Relaxed structures: TiPdGe

Biaxial strain was applied to TiPdGe in the (0001) plane. Positive strain is tensile. The atoms and the rest of the lattice relaxed, so that the only stress is the imposed one.

TiPdGe (P-62m), -0.5% biaxial strain in the (0001) plane, relaxed in PBE:
{"group": "P-62m", "cell": {"a": 6.616, "c": 3.75}, "sites": [["Ge", "1a", 0, 0, 0], ["Ge", "2d", "1/3", "2/3", 0.5], ["Pd", "3g", 0, 0.2587, 0.5], ["Ti", "3f", 0, 0.587, 0]]}

TiPdGe (P-62m), -1% biaxial strain in the (0001) plane, relaxed in PBE:
{"group": "P-62m", "cell": {"a": 6.583, "c": 3.775}, "sites": [["Ge", "1a", 0, 0, 0], ["Ge", "2d", "1/3", "2/3", 0.5], ["Pd", "3g", 0, 0.2578, 0.5], ["Ti", "3f", 0, 0.5859, 0]]}

TiPdGe (P-62m), -1.5% biaxial strain in the (0001) plane, relaxed in PBE:
{"group": "P-62m", "cell": {"a": 6.55, "c": 3.798}, "sites": [["Ge", "1a", 0, 0, 0], ["Ge", "2d", "1/3", "2/3", 0.5], ["Pd", "3g", 0, 0.257, 0.5], ["Ti", "3f", 0, 0.5849, 0]]}

TiPdGe (P-62m), -1.5% biaxial strain in the (0001) plane, other dimensions held, relaxed in PBE:
{"group": "P-62m", "cell": {"a": 6.55, "c": 3.726}, "sites": [["Ge", "1a", 0, 0, 0], ["Ge", "2d", "1/3", "2/3", 0.5], ["Pd", "3g", 0, 0.2581, 0.5], ["Ti", "3f", 0, 0.5865, 0]]}
